Relaxed structures: InGa3Se3S

In a sheet of InGa3Se3S, one Ga atom in 12 (next to 1 In, 1 S and 2 Se) was replaced by Si, Fe or Zn. All runs used one cell of 32 atoms, in which the atoms and the in-plane lattice relaxed.

A sheet of InGa3Se3S, relaxed in r2SCAN:
32
Lattice="6.5684 -7.5706 0 6.5684 7.5706 0 0 0 18.1038" pbc="T T F"
Se 4.47 -1.893 6.521
Se 11.039 -1.893 6.521
Se 4.47 1.893 6.521
Se 11.039 1.893 6.521
Se 7.58 -3.785 6.67
Se 1.012 0 6.67
Se 7.58 0 6.67
Se 7.58 3.785 6.67
Ga 6.528 -5.678 7.821
Ga 6.528 -1.893 7.821
Ga 6.528 1.893 7.821
Ga 6.528 5.678 7.821
In 3.324 -3.785 7.894
In 3.324 0 7.894
In 9.892 0 7.894
In 3.324 3.785 7.894
Ga 6.561 -5.678 10.297
Ga 6.561 -1.893 10.297
Ga 6.561 1.893 10.297
Ga 6.561 5.678 10.297
Ga 9.831 -3.785 10.481
Ga 3.262 0 10.481
Ga 9.831 0 10.481
Ga 9.831 3.785 10.481
S 7.621 -3.785 11.313
S 1.053 0 11.313
S 7.621 0 11.313
S 7.621 3.785 11.313
Se 4.403 -1.893 11.591
Se 10.971 -1.893 11.591
Se 4.403 1.893 11.591
Se 10.971 1.893 11.591

A sheet of InGa3Se3S, relaxed in HISS:
32
Lattice="6.544 -7.5409 0 6.544 7.5409 0 0 0 18.1038" pbc="T T F"
Se 4.456 -1.885 6.551
Se 11 -1.885 6.551
Se 4.456 1.885 6.551
Se 11 1.885 6.551
Se 7.549 -3.77 6.691
Se 1.005 0 6.691
Se 7.549 0 6.691
Se 7.549 3.77 6.691
Ga 6.507 -5.656 7.832
Ga 6.507 -1.885 7.832
Ga 6.507 1.885 7.832
Ga 6.507 5.656 7.832
In 3.305 -3.77 7.886
In 3.305 0 7.886
In 9.849 0 7.886
In 3.305 3.77 7.886
Ga 6.54 -5.656 10.304
Ga 6.54 -1.885 10.304
Ga 6.54 1.885 10.304
Ga 6.54 5.656 10.304
Ga 9.793 -3.77 10.469
Ga 3.249 0 10.469
Ga 9.793 0 10.469
Ga 9.793 3.77 10.469
S 7.597 -3.77 11.294
S 1.053 0 11.294
S 7.597 0 11.294
S 7.597 3.77 11.294
Se 4.385 -1.885 11.562
Se 10.929 -1.885 11.562
Se 4.385 1.885 11.562
Se 10.929 1.885 11.562

Si substituting for Ga (next to 1 In, 1 S and 2 Se) in a sheet of InGa3Se3S, 1 in 12, relaxed in r2SCAN:
32
Lattice="6.6288 -7.5827 0 6.6288 7.5827 0 0 0 18.1038" pbc="T T F"
Se 11.153 -1.892 6.51
Se 11.153 1.892 6.51
Se 4.508 -1.887 6.568
Se 4.508 1.887 6.568
Se 7.665 -3.784 6.658
Se 7.683 0 6.655
Se 7.665 3.784 6.658
Se 1.047 0 6.751
Ga 6.579 -5.657 7.815
Ga 6.61 -1.885 7.801
Ga 6.61 1.885 7.801
Ga 6.579 5.657 7.815
In 3.354 -3.817 7.902
In 3.373 0 7.944
In 10.006 0 7.905
In 3.354 3.817 7.902
Ga 6.58 -5.617 10.282
Ga 6.646 -1.864 10.268
Ga 6.646 1.864 10.268
Ga 6.58 5.617 10.282
Ga 9.868 -3.766 10.501
Si 3.265 0 10.545
Ga 9.938 0 10.511
Ga 9.868 3.766 10.501
S 1.139 0 11.22
S 7.643 -3.755 11.325
S 7.699 0 11.313
S 7.643 3.755 11.325
Se 4.414 -1.815 11.519
Se 4.414 1.815 11.519
Se 11.098 -1.913 11.605
Se 11.098 1.913 11.605

Si substituting for Ga (next to 1 In, 1 S and 2 Se) in a sheet of InGa3Se3S, 1 in 12, relaxed in PBEsol:
32
Lattice="6.5736 -7.5213 0 6.5736 7.5213 0 0 0 18.1038" pbc="T T F"
Se 11.057 -1.874 6.495
Se 11.057 1.874 6.495
Se 7.605 -3.754 6.645
Se 4.469 -1.875 6.553
Se 7.624 0 6.643
Se 4.469 1.875 6.553
Se 7.605 3.754 6.645
Se 1.041 0 6.735
Ga 6.522 -5.611 7.819
Ga 6.555 -1.87 7.806
Ga 6.555 1.87 7.806
Ga 6.522 5.611 7.819
In 3.33 -3.79 7.911
In 3.35 0 7.945
In 9.925 0 7.917
In 3.33 3.79 7.911
Ga 6.524 -5.573 10.275
Ga 6.584 -1.847 10.262
Ga 6.584 1.847 10.262
Ga 6.524 5.573 10.275
Ga 9.785 -3.73 10.5
Si 3.24 0 10.532
Ga 9.854 0 10.512
Ga 9.785 3.73 10.5
S 1.124 0 11.228
S 7.572 -3.724 11.339
S 7.627 0 11.328
S 7.572 3.724 11.339
Se 4.382 -1.803 11.53
Se 4.382 1.803 11.53
Se 11.014 -1.894 11.622
Se 11.014 1.894 11.622

Si substituting for Ga (next to 1 In, 1 S and 2 Se) in a sheet of InGa3Se3S, 1 in 12, relaxed in HSE06:
32
Lattice="6.6277 -7.5418 0 6.6277 7.5418 0 0 0 18.1038" pbc="T T F"
Se 11.158 -1.881 6.508
Se 11.158 1.881 6.508
Se 7.67 -3.765 6.644
Se 4.518 -1.877 6.557
Se 7.691 0 6.641
Se 4.518 1.877 6.557
Se 7.67 3.765 6.644
Se 1.054 0 6.741
Ga 6.583 -5.625 7.82
Ga 6.617 -1.874 7.8
Ga 6.617 1.874 7.8
Ga 6.583 5.625 7.82
In 3.352 -3.793 7.889
In 3.375 0 7.93
In 10.001 0 7.898
In 3.352 3.793 7.889
Ga 6.568 -5.593 10.3
Ga 6.642 -1.858 10.28
Ga 6.642 1.858 10.28
Ga 6.568 5.593 10.3
Ga 9.857 -3.76 10.492
Si 3.258 0 10.527
Ga 9.922 0 10.509
Ga 9.857 3.76 10.492
S 1.148 0 11.223
S 7.651 -3.742 11.342
S 7.696 0 11.33
S 7.651 3.742 11.342
Se 4.41 -1.794 11.528
Se 4.41 1.794 11.528
Se 11.074 -1.91 11.618
Se 11.074 1.91 11.618

Fe substituting for Ga (next to 1 In, 1 S and 2 Se) in a sheet of InGa3Se3S, 1 in 12, spin-polarized, relaxed in r2SCAN:
32
Lattice="6.6083 -7.5884 0 6.6083 7.5884 0 0 0 18.1038" pbc="T T F"
Se 11.107 -1.901 6.455
Se 11.107 1.901 6.455
Se 7.622 -3.789 6.609
Se 7.645 0 6.639
Se 7.622 3.789 6.609
Se 4.47 -1.834 6.698
Se 4.47 1.834 6.698
Se 1.048 0 6.797
Ga 6.531 -5.643 7.791
Ga 6.628 -1.899 7.821
In 9.973 0 7.849
Ga 6.628 1.899 7.821
Ga 6.531 5.643 7.791
In 9.923 -3.743 7.875
In 9.923 3.743 7.875
In 3.296 0 8.164
Ga 6.54 -5.623 10.258
Ga 6.678 -1.91 10.28
Ga 6.678 1.91 10.28
Ga 6.54 5.623 10.258
Ga 9.888 -3.784 10.458
Ga 9.916 0 10.451
Ga 9.888 3.784 10.458
Fe 3.175 0 10.815
S 0.967 0 11.123
S 7.692 -3.816 11.317
S 7.715 0 11.291
S 7.692 3.816 11.317
Se 4.495 -1.918 11.467
Se 4.495 1.918 11.467
Se 11.024 -1.899 11.582
Se 11.024 1.899 11.582

Fe substituting for Ga (next to 1 In, 1 S and 2 Se) in a sheet of InGa3Se3S, 1 in 12, spin-polarized, relaxed in PBEsol:
32
Lattice="6.5442 -7.5222 0 6.5442 7.5222 0 0 0 18.1038" pbc="T T F"
Se 11.002 -1.88 6.435
Se 11.002 1.88 6.435
Se 7.547 -3.755 6.582
Se 7.575 0 6.615
Se 7.547 3.755 6.582
Se 4.407 -1.791 6.721
Se 4.407 1.791 6.721
Se 1.075 0 6.811
Ga 6.474 -5.595 7.789
Ga 6.568 -1.883 7.818
Ga 6.568 1.883 7.818
Ga 6.474 5.595 7.789
In 9.825 -3.702 7.872
In 9.877 0 7.854
In 9.825 3.702 7.872
In 3.268 0 8.273
Ga 6.475 -5.558 10.248
Ga 6.475 5.558 10.248
Ga 6.617 -1.888 10.266
Ga 6.617 1.888 10.266
Ga 9.778 -3.738 10.445
Ga 9.823 0 10.445
Ga 9.778 3.738 10.445
Fe 3.153 0 10.832
S 1 0 11.084
S 7.607 -3.774 11.341
S 7.636 0 11.307
S 7.607 3.774 11.341
Se 4.426 -1.877 11.447
Se 4.426 1.877 11.447
Se 10.925 -1.882 11.601
Se 10.925 1.882 11.601

Fe substituting for Ga (next to 1 In, 1 S and 2 Se) in a sheet of InGa3Se3S, 1 in 12, spin-polarized, relaxed in HISS:
32
Lattice="6.5934 -7.5774 0 6.5934 7.5774 0 0 0 18.1038" pbc="T T F"
Se 11.083 -1.898 6.494
Se 11.083 1.898 6.494
Se 7.605 -3.788 6.643
Se 7.605 3.788 6.643
Se 4.482 -1.863 6.676
Se 7.619 0 6.665
Se 4.482 1.863 6.676
Se 1.021 0 6.804
Ga 6.516 -5.634 7.815
Ga 6.616 -1.898 7.833
In 9.941 0 7.843
Ga 6.616 1.898 7.833
Ga 6.516 5.634 7.815
In 9.9 -3.744 7.87
In 9.9 3.744 7.87
In 3.308 0 8.021
Ga 6.525 -5.634 10.278
Ga 6.654 -1.914 10.291
Ga 6.654 1.914 10.291
Ga 6.525 5.634 10.278
Ga 9.868 -3.778 10.45
Ga 9.881 0 10.438
Ga 9.868 3.778 10.45
Fe 3.193 0 10.83
S 0.925 0 11.157
S 7.678 -3.815 11.284
S 7.689 0 11.262
S 7.678 3.815 11.284
Se 4.509 -1.969 11.486
Se 10.982 -1.891 11.546
Se 10.982 1.891 11.546
Se 4.509 1.969 11.486

Fe substituting for Ga (next to 1 In, 1 S and 2 Se) in a sheet of InGa3Se3S, 1 in 12, spin-polarized, relaxed in HSE06:
32
Lattice="6.622 -7.6112 0 6.622 7.6112 0 0 0 18.1038" pbc="T T F"
Se 11.129 -1.906 6.461
Se 11.129 1.906 6.461
Se 7.639 -3.803 6.61
Se 7.656 0 6.634
Se 7.639 3.803 6.61
Se 4.491 -1.859 6.669
Se 4.491 1.859 6.669
Se 1.038 0 6.786
Ga 6.545 -5.659 7.798
Ga 6.645 -1.906 7.819
In 9.987 0 7.837
Ga 6.645 1.906 7.819
Ga 6.545 5.659 7.798
In 9.944 -3.757 7.864
In 9.944 3.757 7.864
In 3.318 0 8.074
Ga 6.552 -5.651 10.278
Ga 6.687 -1.919 10.294
Ga 6.687 1.919 10.294
Ga 6.552 5.651 10.278
Ga 9.929 0 10.449
Ga 9.91 -3.794 10.459
Ga 9.91 3.794 10.459
Fe 3.198 0 10.84
S 0.942 0 11.161
S 7.71 -3.829 11.315
S 7.725 0 11.291
S 7.71 3.829 11.315
Se 4.52 -1.961 11.496
Se 4.52 1.961 11.496
Se 11.036 -1.901 11.578
Se 11.036 1.901 11.578

Zn substituting for Ga (next to 1 In, 1 S and 2 Se) in a sheet of InGa3Se3S, 1 in 12, spin-polarized, relaxed in r2SCAN:
32
Lattice="6.5978 -7.6023 0 6.5978 7.6023 0 0 0 18.1038" pbc="T T F"
Se 11.092 -1.898 6.479
Se 11.092 1.898 6.479
Se 7.612 -3.804 6.636
Se 4.49 -1.892 6.615
Se 7.624 0 6.649
Se 4.49 1.892 6.615
Se 7.612 3.804 6.636
Se 1.019 0 6.764
Ga 6.528 -5.665 7.821
Ga 6.606 -1.904 7.824
Ga 6.606 1.904 7.824
Ga 6.528 5.665 7.821
In 9.917 -3.755 7.884
In 9.949 0 7.866
In 9.917 3.755 7.884
In 3.334 0 7.983
Ga 6.557 -5.685 10.292
Ga 6.628 -1.914 10.289
Ga 6.628 1.914 10.289
Ga 6.557 5.685 10.292
Ga 9.869 -3.78 10.468
Ga 9.881 0 10.463
Ga 9.869 3.78 10.468
Zn 3.245 0 10.71
S 0.99 0 11.22
S 7.667 -3.817 11.308
S 7.671 0 11.293
S 7.667 3.817 11.308
Se 4.461 -1.947 11.503
Se 4.461 1.947 11.503
Se 11.001 -1.893 11.584
Se 11.001 1.893 11.584

Zn substituting for Ga (next to 1 In, 1 S and 2 Se) in a sheet of InGa3Se3S, 1 in 12, spin-polarized, relaxed in PBEsol:
32
Lattice="6.5453 -7.5432 0 6.5453 7.5432 0 0 0 18.1038" pbc="T T F"
Se 11.003 -1.881 6.461
Se 11.003 1.881 6.461
Se 7.552 -3.777 6.621
Se 4.451 -1.87 6.613
Se 7.567 0 6.633
Se 4.451 1.87 6.613
Se 7.552 3.777 6.621
Se 1.016 0 6.764
Ga 6.472 -5.62 7.826
Ga 6.558 -1.89 7.826
Ga 6.558 1.89 7.826
Ga 6.472 5.62 7.826
In 9.84 -3.722 7.885
In 9.872 0 7.869
In 9.84 3.722 7.885
In 3.309 0 8.025
Ga 6.498 -5.637 10.286
Ga 6.58 -1.898 10.281
Ga 6.58 1.898 10.281
Ga 6.498 5.637 10.286
Ga 9.789 -3.747 10.459
Ga 9.805 0 10.455
Ga 9.789 3.747 10.459
Zn 3.217 0 10.702
S 0.976 0 11.228
S 7.603 -3.787 11.32
S 7.61 0 11.305
S 7.603 3.787 11.32
Se 4.429 -1.933 11.509
Se 4.429 1.933 11.509
Se 10.914 -1.879 11.598
Se 10.914 1.879 11.598

Zn substituting for Ga (next to 1 In, 1 S and 2 Se) in a sheet of InGa3Se3S, 1 in 12, spin-polarized, relaxed in HISS:
32
Lattice="6.5753 -7.5755 0 6.5753 7.5755 0 0 0 18.1038" pbc="T T F"
Se 11.054 -1.892 6.511
Se 11.054 1.892 6.511
Se 4.484 -1.896 6.624
Se 4.484 1.896 6.624
Se 7.584 -3.79 6.656
Se 7.594 0 6.671
Se 7.584 3.79 6.656
Se 1.001 0 6.775
Ga 6.507 -5.641 7.834
Ga 6.587 -1.897 7.834
Ga 6.587 1.897 7.834
Ga 6.507 5.641 7.834
In 9.877 -3.747 7.878
In 3.317 0 7.912
In 9.909 0 7.859
In 9.877 3.747 7.878
Ga 6.537 -5.664 10.299
Ga 6.607 -1.908 10.297
Ga 6.607 1.908 10.297
Ga 6.537 5.664 10.299
Ga 9.835 -3.77 10.457
Ga 9.845 0 10.451
Ga 9.835 3.77 10.457
Zn 3.238 0 10.762
S 0.976 0 11.208
S 7.645 -3.803 11.287
S 7.647 0 11.271
S 7.645 3.803 11.287
Se 4.455 -1.956 11.493
Se 4.455 1.956 11.493
Se 10.959 -1.887 11.552
Se 10.959 1.887 11.552

Zn substituting for Ga (next to 1 In, 1 S and 2 Se) in a sheet of InGa3Se3S, 1 in 12, spin-polarized, relaxed in HSE06:
32
Lattice="6.6083 -7.6151 0 6.6083 7.6151 0 0 0 18.1038" pbc="T T F"
Se 11.107 -1.902 6.482
Se 11.107 1.902 6.482
Se 7.624 -3.811 6.63
Se 4.503 -1.904 6.601
Se 7.635 0 6.644
Se 4.503 1.904 6.601
Se 7.624 3.811 6.63
Se 1.009 0 6.751
Ga 6.537 -5.671 7.821
Ga 6.62 -1.908 7.821
Ga 6.62 1.908 7.821
Ga 6.537 5.671 7.821
In 9.929 -3.765 7.873
In 3.336 0 7.925
In 9.961 0 7.854
In 9.929 3.765 7.873
Ga 6.567 -5.694 10.303
Ga 6.641 -1.918 10.301
Ga 6.641 1.918 10.301
Ga 6.567 5.694 10.303
Ga 9.885 -3.788 10.468
Ga 9.895 0 10.462
Ga 9.885 3.788 10.468
Zn 3.254 0 10.766
S 0.98 0 11.231
S 7.682 -3.824 11.311
S 7.685 0 11.296
S 7.682 3.824 11.311
Se 4.478 -1.965 11.52
Se 4.478 1.965 11.52
Se 11.015 -1.896 11.582
Se 11.015 1.896 11.582
